Relaxed structures: Au2Ag6Bi

Hydrostatic pressure was applied to Au2Ag6Bi. The atoms and the lattice relaxed at each pressure.

Au2Ag6Bi (Immm), at 1.5 GPa, relaxed in r2SCAN (doubtful: the k-mesh, or the interpolation on it, may be too coarse):
{"group": "Immm", "cell": {"a": 3.077, "b": 8.861, "c": 12.23}, "sites": [["Ag", "4g", 0, 0.3407, 0], ["Ag", "8l", 0, 0.3277, 0.3263], ["Au", "4i", 0, 0, 0.3352], ["Bi", "2a", 0, 0, 0]]}

Au2Ag6Bi (Immm), at 1.5 GPa, relaxed in PBEsol (doubtful: the k-mesh, or the interpolation on it, may be too coarse):
{"group": "Immm", "cell": {"a": 3.045, "b": 8.786, "c": 12.009}, "sites": [["Ag", "4g", 0, 0.3401, 0], ["Ag", "8l", 0, 0.3275, 0.3273], ["Au", "4i", 0, 0, 0.3344], ["Bi", "2a", 0, 0, 0]]}

Au2Ag6Bi (Immm), at 1.5 GPa, relaxed in HSE06 (doubtful: the k-mesh, or the interpolation on it, may be too coarse):
{"group": "Immm", "cell": {"a": 3.085, "b": 8.905, "c": 12.277}, "sites": [["Ag", "4g", 0, 0.3406, 0], ["Ag", "8l", 0, 0.3285, 0.3268], ["Au", "4i", 0, 0, 0.3352], ["Bi", "2a", 0, 0, 0]]}

Au2Ag6Bi (Immm), at 3 GPa, relaxed in r2SCAN (doubtful: the k-mesh, or the interpolation on it, may be too coarse):
{"group": "Immm", "cell": {"a": 3.063, "b": 8.829, "c": 12.162}, "sites": [["Ag", "4g", 0, 0.3404, 0], ["Ag", "8l", 0, 0.3276, 0.3267], ["Au", "4i", 0, 0, 0.335], ["Bi", "2a", 0, 0, 0]]}

Au2Ag6Bi (Immm), at 3 GPa, relaxed in PBEsol (doubtful: the k-mesh, or the interpolation on it, may be too coarse):
{"group": "Immm", "cell": {"a": 3.032, "b": 8.755, "c": 11.957}, "sites": [["Ag", "4g", 0, 0.3398, 0], ["Ag", "8l", 0, 0.3275, 0.3275], ["Au", "4i", 0, 0, 0.3343], ["Bi", "2a", 0, 0, 0]]}

Au2Ag6Bi (Immm), at 3 GPa, relaxed in HSE06 (doubtful: the k-mesh, or the interpolation on it, may be too coarse):
{"group": "Immm", "cell": {"a": 3.07, "b": 8.869, "c": 12.199}, "sites": [["Ag", "4g", 0, 0.3403, 0], ["Ag", "8l", 0, 0.3284, 0.3271], ["Au", "4i", 0, 0, 0.3351], ["Bi", "2a", 0, 0, 0]]}

Au2Ag6Bi (Immm), at 6 GPa, relaxed in r2SCAN (doubtful: the k-mesh, or the interpolation on it, may be too coarse):
{"group": "Immm", "cell": {"a": 3.038, "b": 8.769, "c": 12.042}, "sites": [["Ag", "4g", 0, 0.3398, 0], ["Ag", "8l", 0, 0.3276, 0.3271], ["Au", "4i", 0, 0, 0.3348], ["Bi", "2a", 0, 0, 0]]}

Au2Ag6Bi (Immm), at 6 GPa, relaxed in PBEsol (doubtful: the k-mesh, or the interpolation on it, may be too coarse):
{"group": "Immm", "cell": {"a": 3.009, "b": 8.696, "c": 11.865}, "sites": [["Ag", "4g", 0, 0.3393, 0], ["Ag", "8l", 0, 0.3276, 0.3278], ["Au", "4i", 0, 0, 0.3343], ["Bi", "2a", 0, 0, 0]]}

Au2Ag6Bi (Immm), at 6 GPa, relaxed in HSE06 (doubtful: the k-mesh, or the interpolation on it, may be too coarse):
{"group": "Immm", "cell": {"a": 3.045, "b": 8.803, "c": 12.066}, "sites": [["Ag", "4g", 0, 0.3397, 0], ["Ag", "8l", 0, 0.3283, 0.3275], ["Au", "4i", 0, 0, 0.3349], ["Bi", "2a", 0, 0, 0]]}
